Relaxed structures: TiVFeCo

Films of TiVFeCo with (110) faces were cut to different thicknesses. Each has the bulk's composition, and bare surfaces. The in-plane lattice was held at the bulk's, and all atoms relaxed.

TiVFeCo (F-43m), spin-polarized, relaxed in PBEsol:
{"group": "F-43m", "cell": {"a": 5.774}, "sites": [["Co", "4d", 0.25, 0.25, 0.75], ["Fe", "4c", 0.25, 0.25, 0.25], ["Ti", "4a", 0, 0, 0], ["V", "4b", 0, 0, 0.5]]}

The (110) surface of TiVFeCo (F-43m), 4.1 Å film, spin-polarized, relaxed in r2SCAN (doubtful):
8
Lattice="5.8657 0 0 0 4.1477 0 0 0 15.0415" pbc="T T F"
Ti 2.914 2.074 6.337
V 5.852 2.074 6.527
Co 1.395 0 6.687
Fe 4.503 0 6.719
Fe 1.57 2.074 8.322
Co 4.328 2.074 8.355
V 2.919 0 8.514
Ti 5.847 0 8.705

The (110) surface of TiVFeCo (F-43m), 4.1 Å film, spin-polarized, relaxed in PBEsol:
8
Lattice="5.7741 0 0 0 4.0829 0 0 0 15.0415" pbc="T T F"
Ti 2.881 2.041 6.346
V 0 2.041 6.611
Co 1.363 0 6.7
Fe 4.417 0 6.777
Fe 1.53 2.041 8.265
Co 4.25 2.041 8.341
V 2.887 0 8.43
Ti 5.768 0 8.695

The (110) surface of TiVFeCo (F-43m), 6.1 Å film, spin-polarized, relaxed in r2SCAN (doubtful):
12
Lattice="5.8657 0 0 0 4.1477 0 0 0 17.0829" pbc="T T F"
Ti 2.906 2.074 6.361
V 5.844 2.074 6.466
Co 1.474 0 6.623
Fe 4.441 0 6.603
V 2.924 0 8.541
Ti 5.86 0 8.541
Fe 1.537 2.074 8.541
Co 4.341 2.074 8.541
Co 1.474 0 10.46
Fe 4.441 0 10.48
V 5.844 2.074 10.617
Ti 2.906 2.074 10.722

The (110) surface of TiVFeCo (F-43m), 6.1 Å film, spin-polarized, relaxed in PBEsol:
12
Lattice="5.7741 0 0 0 4.0829 0 0 0 17.0829" pbc="T T F"
Ti 2.895 2.041 6.362
V 5.76 2.041 6.533
Co 1.422 0 6.687
Fe 4.357 0 6.7
V 2.9 0 8.541
Ti 5.771 0 8.541
Fe 1.485 2.041 8.541
Co 4.282 2.041 8.541
Co 1.422 0 10.396
Fe 4.357 0 10.383
V 5.76 2.041 10.55
Ti 2.895 2.041 10.721

The (110) surface of TiVFeCo (F-43m), 8.2 Å film, spin-polarized, relaxed in r2SCAN (doubtful):
16
Lattice="5.8657 0 0 0 4.1477 0 0 0 19.1244" pbc="T T F"
Ti 2.901 2.074 6.328
V 5.845 2.074 6.451
Co 1.47 0 6.624
Fe 4.431 0 6.61
V 2.932 0 8.468
Ti 5.865 0 8.543
Fe 1.514 2.074 8.506
Co 4.371 2.074 8.508
Co 1.438 0 10.616
Fe 4.446 0 10.618
Ti 2.932 2.074 10.582
V 5.864 2.074 10.656
Fe 1.498 2.074 12.514
Co 4.403 2.074 12.501
V 2.912 0 12.674
Ti 5.834 0 12.796

The (110) surface of TiVFeCo (F-43m), 8.2 Å film, spin-polarized, relaxed in PBEsol:
16
Lattice="5.7741 0 0 0 4.0829 0 0 0 19.1244" pbc="T T F"
Ti 2.91 2.041 6.341
V 5.772 2.041 6.534
Co 1.381 0 6.694
Fe 4.36 0 6.726
V 2.888 0 8.457
Fe 1.469 2.041 8.49
Co 4.321 2.041 8.518
Ti 5.77 0 8.587
Ti 2.883 2.041 10.537
Co 1.434 0 10.607
Fe 4.356 0 10.634
V 0.001 2.041 10.668
Fe 1.473 2.041 12.399
Co 4.268 2.041 12.431
V 2.885 0 12.591
Ti 0.023 0 12.784
